Computed properties of HfNb2WN2 (P4mm)

The starting structure is that of TaMoN (P4/nmm), with Ta replaced by equal parts of Hf and W and Mo replaced by Nb in one ordered arrangement.

The geometry is from PBEsol (VASP, 520 eV cutoff) under symmetry constraints. Values from the machine-learned potential PET-OMat-S follow a separate relaxation.

Computing times, on virtual CPUs of a shared server
Method | k-points | One run
PBEsol (VASP) | 12×12×5 | 3 min on 1 CPU
LAK (VASP) | 12×12×5 | 4.3 min on 2 CPUs
PET-OMat-S | n/a | under 1 s on 1 CPU
One run is the wall time to compute the 6-atom cell from scratch, at fixed geometry with those k-points, plus any analysis of its bands, orbitals and charges, which differs between methods.

The plasma energy is the unscreened one, from the bands' slopes on the Fermi surface, which was sampled on a fine grid of its own, and not on the k-mesh. It is not the plasmon's energy, which is shifted by transitions between bands. Among metals that have been measured, Drude fits to optical data mostly come within 10% of such values for simple and noble metals. They are up to about 40% lower for transition metals and their compounds, and lower still for strongly correlated ones. The mean over directions is a root mean square, and can be far from the value in any one direction: here the values in the basal plane and along c differ by a factor of up to 2.1. Spin-orbit coupling can matter with Hf and W: in tests on metals with 5d elements, it lowered the plasma energy by 5% typically and 17% at most. The product ρλ of resistivity and mean free path follows from the Fermi surface alone, which was sampled on a fine grid of its own, and not on the k-mesh. It assumes one mean free path λ for all electrons, and gives neither ρ nor λ by itself. The smaller it is, the less resistivity a thin film's or wire's surfaces add. As a guide to real films it is rough: among metals that have been measured, fits to resistivity against thickness match it for some, and are larger for most, at times tenfold. The mean over directions is a harmonic one, and can be far from the value in any one direction: here the values in the basal plane and along c differ by a factor of up to 3.7. Spin-orbit coupling can matter with Hf and W: in tests on W and Pt, it raised ρλ by 10 to 25%.

{"space_group": "P4mm (No. 99)", "abc_angstrom": [3.119, 3.119, 8.025], "angles": [90, 90, 90], "sites": [["N", "1a", 0, 0, 0.3813], ["N", "1b", 0.5, 0.5, 0.6242], ["Nb", "1b", 0.5, 0.5, 0.8884], ["Nb", "1a", 0, 0, 0.0993], ["Hf", "1b", 0.5, 0.5, 0.3512], ["W", "1a", 0, 0, 0.6556]]}

Property | Method and value
Formation energy (eV/atom) | PBEsol gives −0.733, PET-OMat-S gives −0.616
Volume per atom (Å³) | PBEsol gives 13.01, PET-OMat-S gives 13.59
Drude plasma energy (mean over directions), in eV | PBEsol gives 4.61
Resistivity times mean free path, ρλ (mean over directions), in 10⁻¹⁶ Ω m² | PBEsol gives 9.59

It has no band gap in PBEsol.

At 0 K, PET-OMat-S finds it unstable, with imaginary vibration in a supercell of 24 atoms (down to 97i cm⁻¹).